Relaxed structures: LiAgIn2Se4

In LiAgIn2Se4, every Ag atom was replaced by Na, Cu or Au. Each began in the structure of LiAgIn2Se4, and the atoms and the lattice relaxed within its symmetry.

LiCuIn2Se4 (I-4), relaxed in PBEsol (Quantum ESPRESSO):
{"group": "I-4", "cell": {"a": 5.819, "c": 11.71}, "sites": [["Cu", "2d", 0, 0.5, 0.75], ["In", "2b", 0, 0, 0.5], ["In", "2c", 0, 0.5, 0.25], ["Li", "2a", 0, 0, 0], ["Se", "8g", 0.227, 0.2582, 0.8714]]}

LiAuIn2Se4 (I-4), held on the lattice of LiAgIn2Se4, relaxed in PBEsol (Quantum ESPRESSO):
{"group": "I-4", "cell": {"a": 6.011, "c": 11.738}, "sites": [["Au", "2d", 0, 0.5, 0.75], ["In", "2b", 0, 0, 0.5], ["In", "2c", 0, 0.5, 0.25], ["Li", "2a", 0, 0, 0], ["Se", "8g", 0.2434, 0.2463, 0.877]]}
